Computed properties of Sc3Pd2Ga3Si (P-62m)

Sc3Pd2Ga3Si was modelled from Sc3Pd2Al3Si (P-62m) by replacing Al by Ga.

Structure relaxed by PBEsol in our DFT code. Relaxed separately: the hybrid HSE06 (our DFT code), the machine-learned potential PET-OMAD-S and r2SCAN (our DFT code).

Computing times, on virtual CPUs of a shared AMD EPYC server
Method | k-points | One run
PBEsol (our DFT code) | 5×5×8 | 22 s on 1 CPU
r2SCAN (our DFT code) | 5×5×8 | 57 s on 1 CPU
TM (VASP) | 5×5×8 | not given
HSE06 (our DFT code) | 5×5×8 | 63 s on 6 CPUs
PET-OMAD-S | n/a | under 1 s on 1 CPU
PBEsol+DMFT (w2dynamics) | 12×6×6 | not given
One run is the wall time to compute the 9-atom cell from scratch, at fixed geometry with those k-points, plus any analysis of its bands, orbitals and charges, which differs between methods. DMFT's k-points and times are for primitive cells, which can have fewer atoms, and one run covers its bands and all the iterations of its loop.

In a related crystal, the density of states at E_F still moved on a denser k-mesh. HSE06 tends to make a metal's bands too wide and its moments too large, so a GGA is often nearer to measurement. The density of states is a broadened average over interpolated bands, and can be 20% or more from the value at the Fermi level itself.

data_Sc3Pd2Ga3Si
_symmetry_space_group_name_H-M 'P-62m'
_symmetry_Int_Tables_number 189
_cell_length_a 7.078
_cell_length_b 7.078
_cell_length_c 3.516
_cell_angle_alpha 90
_cell_angle_beta 90
_cell_angle_gamma 120
loop_
_atom_site_label
_atom_site_fract_x
_atom_site_fract_y
_atom_site_fract_z
Ga1 0 0.2702 0.5
Si1 0 0 0
Sc1 0 0.6102 0
Pd1 0.3333 0.6667 0.5

At 0 K, PBEsol finds an imaginary vibration in a supercell of 144 atoms, which may only come from too few k-points, though HSE06 finds no imaginary vibration at the zone centre.

Property | PBEsol | HSE06 | PET-OMAD-S | r2SCAN
Formation energy (eV/atom) | −0.781 | −0.857 | −0.783 | −0.781
Volume per atom (Å³) | 16.95 | 17.43 | 16.92 | 17.32
Bulk modulus (GPa) | 112 | 109 | 104 | n/a
Density of states at E_F (states/eV per atom) | 0.38 | 0.23 | n/a | 0.33
Shear modulus (GPa) | 56 | 57 | 48 | n/a
Debye temperature from elasticity (K) | 383 | 389 | 355 | n/a
Highest phonon at Γ (cm⁻¹) | 296 | 295 | 287 | n/a

It has no band gap in PBEsol, and the states at the Fermi level are mainly Sc d and Ga p. It has none in HSE06 either. Dynamical mean-field theory (PBEsol+DMFT in w2dynamics; U = 5.1 eV and J = 0.7 eV on Pd d) describes the paramagnet at 600 K. Such results depend on U and J. The paramagnet is a Fermi liquid. It has a mass enhancement of 1.0 and no large unscreened d moment.